W6ReMo (Pmmm)

This crystal was built from W3Mo (P42/mmc; itself made from W by substitution) by making a 2 + 2 superlattice of Mo and Re (001) planes.

Method
The geometry is from PBE (GPAW, 500 eV cutoff) under symmetry constraints. Values from the machine-learned potential MACE-MPA-0 follow a separate relaxation.

Computing times, on virtual CPUs of a shared server
Method | k-points | One run
PBE (GPAW) | 6×6×3 | 4.5 min on 8 CPUs
r2SCAN (Quantum ESPRESSO) | 6×6×3 | not given
MACE-MPA-0 | n/a | under 1 s on 1 CPU
One run is the wall time to compute the 16-atom cell from scratch, at fixed geometry with those k-points, plus any analysis of its bands, orbitals and charges, which differs between methods.

The density of states is a broadened average over interpolated bands, and can be 20% or more from the value at the Fermi level itself.

Structure
The crystal is orthorhombic (Pmmm). Its primitive cell in extended XYZ format, in Å:
16
Lattice="5.0585 0 0 0 5.0593 0 0 0 10.1027" pbc="T T T"
Re 0 0 1.252
Re 0 0 3.799
Mo 0 0 6.323
Mo 0 0 8.831
W 2.529 1.265 10.102
W 2.529 1.265 5.052
W 2.529 3.794 10.102
W 2.529 3.794 5.052
W 1.266 2.53 2.526
W 1.264 2.53 7.577
W 3.793 2.53 2.526
W 3.795 2.53 7.577
W 0 2.53 0.009
W 0 2.53 5.043
W 2.529 0 2.526
W 2.529 0 7.577

Properties
Formation energy (eV/atom): PBE gives 0.104, MACE-MPA-0 gives 0.137
Volume per atom (Å³): PBE gives 16.16, MACE-MPA-0 gives 16.10
Bulk modulus (GPa): MACE-MPA-0 gives 307
Density of states within 0.4 eV of E_F (states/eV per atom): PBE gives 0.64

It has no band gap in PBE.

Stability
At 0 K, MACE-MPA-0 finds no imaginary vibration in a supercell of 64 atoms. In PBE it is unstable against its elements.